Relaxed structures: InN

In InN, a fraction x of the N atoms was replaced by As. Every composition used one cell of 12 atoms with 6 of these sites, and the atoms and the lattice relaxed.

InN (P63mc), relaxed in BEEF-vdW (VASP):
{"group": "P6_3mc", "cell": {"a": 3.598, "c": 5.824}, "sites": [["In", "2b", "1/3", "2/3", 0.4983], ["N", "2b", "1/3", "2/3", 0.8767]]}

InN (P63mc), relaxed in r2SCAN+rVV10+SOC (our DFT code):
{"group": "P6_3mc", "cell": {"a": 3.537, "c": 5.704}, "sites": [["In", "2b", "1/3", "2/3", 0.4978], ["N", "2b", "1/3", "2/3", 0.8772]]}

In3AsN2 (Cmc21), relaxed in r2SCAN (our DFT code):
{"group": "Cmc2_1", "cell": {"a": 11.391, "b": 6.529, "c": 6.119}, "sites": [["As", "4a", 0, 0.3231, 0.8762], ["In", "4a", 0, 0.2785, 0.4498], ["In", "8b", 0.1912, 0.1462, 0.0217], ["N", "8b", 0.1749, 0.1576, 0.3778]]}

In3AsN2 (Cmc21), relaxed in PBEsol (our DFT code):
{"group": "Cmc2_1", "cell": {"a": 11.349, "b": 6.515, "c": 6.098}, "sites": [["As", "4a", 0, 0.3249, 0.8762], ["In", "4a", 0, 0.2767, 0.4493], ["In", "8b", 0.1913, 0.1468, 0.0219], ["N", "8b", 0.175, 0.1566, 0.3779]]}

In3As2N (Cmc21), relaxed in r2SCAN (our DFT code):
{"group": "Cmc2_1", "cell": {"a": 12.196, "b": 6.957, "c": 6.578}, "sites": [["As", "8b", 0.1596, 0.3252, 0.8749], ["In", "4a", 0, 0.1244, 0.0456], ["In", "8b", 0.1452, 0.3084, 0.4752], ["N", "4a", 0, 0.1493, 0.3792]]}

In3As2N (Cmc21), relaxed in PBEsol (our DFT code):
{"group": "Cmc2_1", "cell": {"a": 12.15, "b": 6.936, "c": 6.553}, "sites": [["As", "8b", 0.1595, 0.326, 0.8749], ["In", "4a", 0, 0.1248, 0.046], ["In", "8b", 0.1451, 0.3074, 0.4749], ["N", "4a", 0, 0.1483, 0.3793]]}

In3As2N (Cmc21), relaxed in BEEF-vdW (VASP):
{"group": "Cmc2_1", "cell": {"a": 12.413, "b": 7.093, "c": 6.703}, "sites": [["As", "8b", 0.1597, 0.3267, 0.8748], ["In", "4a", 0, 0.1257, 0.0448], ["In", "8b", 0.145, 0.307, 0.4758], ["N", "4a", 0, 0.1482, 0.3792]]}

In3As2N (Cmc21), relaxed in r2SCAN+rVV10+SOC (our DFT code):
{"group": "Cmc2_1", "cell": {"a": 12.148, "b": 6.924, "c": 6.554}, "sites": [["As", "8b", 0.1595, 0.3245, 0.6252], ["In", "4a", 0, 0.124, 0.4537], ["In", "8b", 0.1453, 0.3087, 0.0251], ["N", "4a", 0, 0.1495, 0.1207]]}

InAs (P63mc), relaxed in r2SCAN+rVV10+SOC (our DFT code):
{"group": "P6_3mc", "cell": {"a": 4.289, "c": 7.053}, "sites": [["As", "2b", "1/3", "2/3", 0.1254], ["In", "2b", "1/3", "2/3", 0.4996]]}
